Relaxed structures: Zr2Br3Cl3

In Zr2Br3Cl3, one Cl atom in 9 was replaced by F, S or I. All runs used one cell of 24 atoms, in which the atoms and the lattice relaxed.

Zr2Br3Cl3 (P-62m), relaxed in r2SCAN+D3(BJ):
{"group": "P-62m", "cell": {"a": 6.642, "c": 6.134}, "sites": [["Br", "3f", 0, 0.6662, 0], ["Cl", "3g", 0, 0.3051, 0.5], ["Zr", "2e", 0, 0, 0.2431]]}

Zr2Br3Cl3 (P-62m), relaxed in r2SCAN+rVV10:
{"group": "P-62m", "cell": {"a": 6.613, "c": 6.132}, "sites": [["Br", "3f", 0, 0.6645, 0], ["Cl", "3g", 0, 0.3067, 0.5], ["Zr", "2e", 0, 0, 0.243]]}

F substituting for Cl in Zr2Br3Cl3 (P-62m), 1 in 9, relaxed in r2SCAN+D3(BJ):
24
Lattice="3.3541 5.7513 -6.1104 3.3541 -5.7513 -6.1104 -6.6798 0 -6.0955" pbc="T T T"
Zr -0.032 0 -16.86
Zr -0.056 0 -13.7
Br -1.165 -1.921 -12.209
Br 2.166 0 -12.215
Br -1.165 1.921 -12.209
Zr -0.054 0 -10.723
Cl -2.408 -3.987 -9.162
Cl 4.607 0 -9.202
Cl -2.408 3.987 -9.162
Cl 0.943 -1.764 -9.147
Cl -2.073 0 -9.128
Cl 0.943 1.764 -9.147
Zr -0.038 0 -7.559
Br 2.2 -3.864 -6.214
Br 2.242 0 -6.171
Br 2.2 3.864 -6.214
Br -1.13 -1.897 -6.009
Br -4.451 0 -6.016
Br -1.13 1.897 -6.009
Zr 0.112 0 -4.595
Cl 1.133 -1.778 -3.052
F -1.38 0 -3.056
Cl 1.133 1.778 -3.052
Zr 0.107 0 -1.512

F substituting for Cl in Zr2Br3Cl3 (P-62m), 1 in 9, relaxed in rVV10:
24
Lattice="3.3098 5.6976 -6.143 3.3098 -5.6976 -6.143 -6.6063 0 -6.1362" pbc="T T T"
Zr -0.038 0 -16.919
Zr -0.046 0 -13.815
Br -1.161 -1.935 -12.279
Br 2.194 0 -12.287
Br -1.161 1.935 -12.279
Zr -0.04 0 -10.748
Cl -2.34 -3.896 -9.221
Cl 0.968 -1.805 -9.196
Cl -2.109 0 -9.192
Cl 4.494 0 -9.238
Cl 0.968 1.805 -9.196
Cl -2.34 3.896 -9.221
Zr -0.038 0 -7.644
Br 2.14 -3.798 -6.234
Br 2.247 0 -6.191
Br 2.14 3.798 -6.234
Br -1.155 -1.907 -6.055
Br -4.365 0 -6.075
Br -1.155 1.907 -6.055
Zr 0.092 0 -4.588
Cl 1.104 -1.828 -3.071
F -1.454 0 -3.072
Cl 1.104 1.828 -3.071
Zr 0.092 0 -1.553

F substituting for Cl in Zr2Br3Cl3 (P-62m), 1 in 9, relaxed in r2SCAN+rVV10:
24
Lattice="3.3368 5.7188 -6.1046 3.3368 -5.7188 -6.1046 -6.6473 0 -6.0908" pbc="T T T"
Zr -0.033 0 -16.843
Zr -0.057 0 -13.689
Br -1.164 -1.92 -12.197
Br 2.168 0 -12.205
Br -1.164 1.92 -12.197
Zr -0.051 0 -10.712
Cl -2.389 -3.953 -9.154
Cl 4.571 0 -9.192
Cl -2.389 3.953 -9.154
Cl 0.946 -1.766 -9.138
Cl -2.073 0 -9.122
Cl 0.946 1.766 -9.138
Zr -0.038 0 -7.554
Br 2.182 -3.831 -6.206
Br 2.24 0 -6.163
Br 2.182 3.831 -6.206
Br -1.132 -1.896 -6.005
Br -4.42 0 -6.013
Br -1.132 1.896 -6.005
Zr 0.109 0 -4.589
F -1.386 0 -3.053
Cl 1.128 -1.781 -3.049
Cl 1.128 1.781 -3.049
Zr 0.103 0 -1.513

F substituting for Cl in Zr2Br3Cl3 (P-62m), 1 in 9, relaxed in HSE06+D3(BJ):
24
Lattice="3.2717 5.636 -6.0823 3.2717 -5.636 -6.0823 -6.5202 0 -6.07" pbc="T T T"
Zr -0.035 0 -16.79
Zr -0.048 0 -13.631
Br -1.145 -1.907 -12.155
Br 2.156 0 -12.161
Br -1.145 1.907 -12.155
Zr -0.047 0 -10.682
Cl 4.466 0 -9.152
Cl -2.316 -3.892 -9.122
Cl 0.943 -1.75 -9.105
Cl -2.056 0 -9.096
Cl 0.943 1.75 -9.105
Cl -2.316 3.892 -9.122
Zr -0.044 0 -7.524
Br 2.131 -3.756 -6.173
Br 2.131 3.756 -6.173
Br 2.205 0 -6.131
Br -1.125 -1.887 -5.993
Br -4.318 0 -6.002
Br -1.125 1.887 -5.993
Zr 0.083 0 -4.578
Cl 1.109 -1.759 -3.04
F -1.399 0 -3.04
Cl 1.109 1.759 -3.04
Zr 0.084 0 -1.498

S substituting for Cl in Zr2Br3Cl3 (P-62m), 1 in 9, relaxed in r2SCAN+D3(BJ) (doubtful: the cells may differ in a second way, such as a distortion that only some of them made, so their differences needn't come from the stated change):
24
Lattice="3.2973 5.7393 -6.1493 3.2973 -5.7393 -6.1493 -6.6146 0 -6.1595" pbc="T T T"
Zr -0.016 0 -16.883
Zr -0.017 0 -13.869
Br -1.114 -1.894 -12.305
Br 2.168 0 -12.305
Br -1.114 1.894 -12.305
Zr -0.019 0 -10.742
Cl 1.001 -1.777 -9.254
Cl 1.001 1.777 -9.254
Cl -2.305 -3.959 -9.209
Cl -2.07 0 -9.246
Cl 4.544 0 -9.205
Cl -2.305 3.959 -9.209
Zr -0.018 0 -7.731
Br -1.078 -1.915 -6.193
Br 2.157 0 -6.222
Br -1.078 1.915 -6.193
Br 2.23 -3.826 -6.105
Br -4.444 0 -6.098
Br 2.23 3.826 -6.105
Zr -0.089 0 -4.54
Cl 1.113 -1.716 -3.079
S -2.022 0 -3.07
Cl 1.113 1.716 -3.079
Zr -0.078 0 -1.61

S substituting for Cl in Zr2Br3Cl3 (P-62m), 1 in 9, relaxed in rVV10:
24
Lattice="3.2706 5.6917 -6.2156 3.2706 -5.6917 -6.2156 -6.5657 0 -6.2284" pbc="T T T"
Zr -0.019 0 -17.076
Zr -0.022 0 -14.018
Br -1.127 -1.915 -12.439
Br 2.189 0 -12.441
Br -1.127 1.915 -12.439
Zr -0.021 0 -10.862
Cl 1.009 -1.793 -9.354
Cl 1.009 1.793 -9.354
Cl -2.273 -3.895 -9.311
Cl -2.09 0 -9.346
Cl 4.473 0 -9.307
Cl -2.273 3.895 -9.311
Zr -0.02 0 -7.807
Br -1.092 -1.936 -6.259
Br 2.179 0 -6.289
Br -1.092 1.936 -6.259
Br 2.191 -3.757 -6.172
Br -4.369 0 -6.167
Br 2.191 3.757 -6.172
Zr -0.095 0 -4.586
Cl 1.125 -1.733 -3.112
S -2.047 0 -3.102
Cl 1.125 1.733 -3.112
Zr -0.083 0 -1.628

S substituting for Cl in Zr2Br3Cl3 (P-62m), 1 in 9, relaxed in r2SCAN+rVV10 (doubtful: the cells may differ in a second way, such as a distortion that only some of them made, so their differences needn't come from the stated change):
24
Lattice="3.2841 5.7135 -6.143 3.2841 -5.7135 -6.143 -6.5868 0 -6.1525" pbc="T T T"
Zr -0.015 0 -16.865
Zr -0.016 0 -13.854
Br -1.113 -1.895 -12.293
Br 2.169 0 -12.293
Br -1.113 1.895 -12.293
Zr -0.019 0 -10.732
Cl -2.29 -3.932 -9.199
Cl 1.004 -1.777 -9.245
Cl -2.07 0 -9.236
Cl 4.516 0 -9.196
Cl 1.004 1.777 -9.245
Cl -2.29 3.932 -9.199
Zr -0.016 0 -7.723
Br -1.078 -1.915 -6.187
Br 2.158 0 -6.213
Br -1.078 1.915 -6.187
Br 2.216 -3.8 -6.098
Br -4.416 0 -6.093
Br 2.216 3.8 -6.098
Zr -0.089 0 -4.535
Cl 1.113 -1.717 -3.074
S -2.024 0 -3.067
Cl 1.113 1.717 -3.074
Zr -0.079 0 -1.606

S substituting for Cl in Zr2Br3Cl3 (P-62m), 1 in 9, relaxed in HSE06+D3(BJ) (doubtful: the cells may differ in a second way, such as a distortion that only some of them made, so their differences needn't come from the stated change):
24
Lattice="3.2281 5.617 -6.1066 3.2281 -5.617 -6.1066 -6.4744 0 -6.116" pbc="T T T"
Zr -0.013 0 -16.763
Zr -0.013 0 -13.776
Br -1.099 -1.878 -12.219
Br 2.154 0 -12.221
Br -1.099 1.878 -12.219
Zr -0.013 0 -10.664
Cl 1.001 -1.765 -9.185
Cl -2.053 0 -9.183
Cl 1.001 1.765 -9.185
Cl -2.238 -3.848 -9.148
Cl 4.42 0 -9.143
Cl -2.238 3.848 -9.148
Zr -0.017 0 -7.679
Br 2.137 0 -6.166
Br 2.165 -3.72 -6.064
Br -1.073 -1.898 -6.149
Br -4.323 0 -6.066
Br -1.073 1.898 -6.149
Br 2.165 3.72 -6.064
Zr -0.092 0 -4.51
Cl 1.102 -1.705 -3.056
Cl 1.102 1.705 -3.056
S -2.014 0 -3.048
Zr -0.08 0 -1.595

I substituting for Cl in Zr2Br3Cl3 (P-62m), 1 in 9, relaxed in r2SCAN+D3(BJ) (doubtful: the cells may differ in a second way, such as a distortion that only some of them made, so their differences needn't come from the stated change):
24
Lattice="3.3843 5.7224 -6.1831 3.3843 -5.7224 -6.1831 -6.7967 0 -6.1979" pbc="T T T"
Zr -0.035 0 -16.916
Zr -0.059 0 -13.998
Br -1.119 -1.882 -12.359
Br 2.135 0 -12.389
Br -1.119 1.882 -12.359
Zr -0.018 0 -10.747
Cl -2.416 -3.917 -9.265
Cl 1.08 -1.775 -9.312
Cl -2.057 0 -9.255
Cl 4.677 0 -9.271
Cl 1.08 1.775 -9.312
Cl -2.416 3.917 -9.265
Zr 0.044 0 -7.833
Br 2.328 -3.831 -6.153
Br -1.015 -1.898 -6.23
Br -4.626 0 -6.19
Br 2.214 0 -6.195
Br -1.015 1.898 -6.23
Br 2.328 3.831 -6.153
Zr 0.023 0 -4.58
Cl 1.063 -1.768 -3.09
I -2.432 0 -3.116
Cl 1.063 1.768 -3.09
Zr -0.004 0 -1.616

I substituting for Cl in Zr2Br3Cl3 (P-62m), 1 in 9, relaxed in rVV10:
24
Lattice="3.3518 5.6778 -6.1894 3.3518 -5.6778 -6.1894 -6.7437 0 -6.2109" pbc="T T T"
Zr -0.047 0 -17.011
Zr -0.07 0 -13.949
Br -1.156 -1.931 -12.371
Br 2.18 0 -12.4
Br -1.156 1.931 -12.371
Zr -0.029 0 -10.823
Cl -2.401 -3.865 -9.281
Cl 1.066 -1.784 -9.321
Cl -2.078 0 -9.267
Cl 4.608 0 -9.28
Cl 1.066 1.784 -9.321
Cl -2.401 3.865 -9.281
Zr 0.031 0 -7.777
Br 2.265 -3.743 -6.166
Br -1.056 -1.943 -6.234
Br -4.505 0 -6.197
Br 2.272 0 -6.221
Br -1.056 1.943 -6.234
Br 2.265 3.743 -6.166
Zr 0.033 0 -4.65
Cl 1.086 -1.772 -3.098
I -2.434 0 -3.117
Cl 1.086 1.772 -3.098
Zr 0.012 0 -1.558

I substituting for Cl in Zr2Br3Cl3 (P-62m), 1 in 9, relaxed in r2SCAN+rVV10 (doubtful: the cells may differ in a second way, such as a distortion that only some of them made, so their differences needn't come from the stated change):
24
Lattice="3.364 5.6939 -6.175 3.364 -5.6939 -6.175 -6.7571 0 -6.1903" pbc="T T T"
Zr -0.036 0 -16.895
Zr -0.06 0 -13.978
Br 2.135 0 -12.372
Br -1.12 -1.885 -12.342
Br -1.12 1.885 -12.342
Zr -0.02 0 -10.735
Cl -2.398 -3.886 -9.252
Cl 1.079 -1.776 -9.3
Cl 4.635 0 -9.259
Cl 1.079 1.776 -9.3
Cl -2.398 3.886 -9.252
Cl -2.061 0 -9.243
Zr 0.042 0 -7.822
Br -1.018 -1.899 -6.221
Br -4.583 0 -6.181
Br 2.216 0 -6.19
Br -1.018 1.899 -6.221
Br 2.307 -3.802 -6.145
Br 2.307 3.802 -6.145
Zr 0.025 0 -4.578
Cl 1.066 -1.769 -3.086
I -2.427 0 -3.111
Cl 1.066 1.769 -3.086
Zr -0.001 0 -1.612

I substituting for Cl in Zr2Br3Cl3 (P-62m), 1 in 9, relaxed in HSE06+D3(BJ) (doubtful: the cells may differ in a second way, such as a distortion that only some of them made, so their differences needn't come from the stated change):
24
Lattice="3.301 5.5918 -6.1544 3.301 -5.5918 -6.1544 -6.6314 0 -6.1703" pbc="T T T"
Zr -0.041 0 -16.832
Zr -0.065 0 -13.942
Br -1.107 -1.864 -12.299
Br 2.112 0 -12.334
Br -1.107 1.864 -12.299
Zr -0.018 0 -10.686
Cl 1.073 -1.764 -9.267
Cl 1.073 1.764 -9.267
Cl -2.356 -3.792 -9.224
Cl -2.048 0 -9.211
Cl 4.519 0 -9.23
Cl -2.356 3.792 -9.224
Zr 0.04 0 -7.805
Br -1.014 -1.874 -6.196
Br -4.476 0 -6.157
Br 2.195 0 -6.172
Br -1.014 1.874 -6.196
Br 2.25 -3.727 -6.132
Br 2.25 3.727 -6.132
Zr 0.035 0 -4.55
Cl 1.065 -1.762 -3.077
I -2.396 0 -3.101
Cl 1.065 1.762 -3.077
Zr 0.011 0 -1.621
